SnGe5Se3Te3 (Cm)

The starting structure is that of Ge2SeTe (R-3m), with 1/6 of the Ge replaced by Sn in one ordered arrangement.

Method
The geometry is from PBEsol (GPAW, 550 eV cutoff) under symmetry constraints. Single-point runs followed with the hybrid HSE06 (VASP) and r2SCAN (VASP). Values from the machine-learned potential PET-OMat-S follow a separate relaxation.

Computing times, on virtual CPUs of a shared Intel Xeon server
Method | k-points | One run
PBEsol (GPAW) | 6×6×2 | 4.9 min on 2 CPUs
r2SCAN (VASP) | 6×6×2 | not given
TASK (GPAW) | 6×6×2 | 11 min on 2 CPUs
HSE06 (VASP) | 4×4×1 | not given
PET-OMat-S | n/a | under 1 s on 1 CPU
One run is the wall time to compute the 12-atom cell from scratch, at fixed geometry with those k-points, plus any analysis of its bands, orbitals and charges, which differs between methods.

Spin-orbit coupling is left out of the properties listed below, though the crystal holds Te. Optical values are for the mean permittivity over polarisations, from direct transitions, broadened by 0.1 eV or more, and lack excitons, local fields and phonons. They have a k-mesh of their own (8×8×4), which can leave them a few per cent off. The onset of absorption is not the band gap. In tests on known crystals, it was typically 23% too low in PBEsol and 8% too low in r2SCAN.

Structure
The crystal is monoclinic (Cm). Its primitive cell in POSCAR format:
SnGe5Se3Te3
1.0
6.9075 -2.0411 -0.0275
6.9075 2.0411 -0.0275
-5.0621 0 10.5211
Ge Se Sn Te
5 3 1 3
Direct
0.001 0.001 0.2521
0.6841 0.6841 0.0817
0.6619 0.6619 0.5778
0.3447 0.3447 0.4071
0.3386 0.3386 0.9194
0.3254 0.3254 0.1691
0.9848 0.9848 0.4892
0.6721 0.6721 0.8472
0.015 0.015 0.7488
0.9969 0.9969 0.007
0.6578 0.6578 0.3356
0.3176 0.3176 0.6649

Sn has 3 Se at 2.83 to 2.87 and 3 Te at 3.13 to 3.20 Å; Ge has 3 Se at 2.67 to 3.09 and 3 Te at 2.80 to 3.19 Å.

Properties
Band gap (eV): PBEsol gives 0.14, HSE06 gives 0.43, r2SCAN gives 0.26
Formation energy (eV/atom): PBEsol gives −0.198, PET-OMat-S gives −0.188
Volume per atom (Å³): PBEsol gives 24.67, PET-OMat-S gives 27.00
Onset of strong absorption (10 per μm), in eV: PBEsol gives 0.82
Reflectance at 589 nm (%): PBEsol gives 72.0
Refractive index at 589 nm: PBEsol gives 4.33

The PBEsol gap is so narrow that the bands may be crossed or inverted.

Stability
At 0 K, PET-OMat-S finds no imaginary vibration in a supercell of 48 atoms.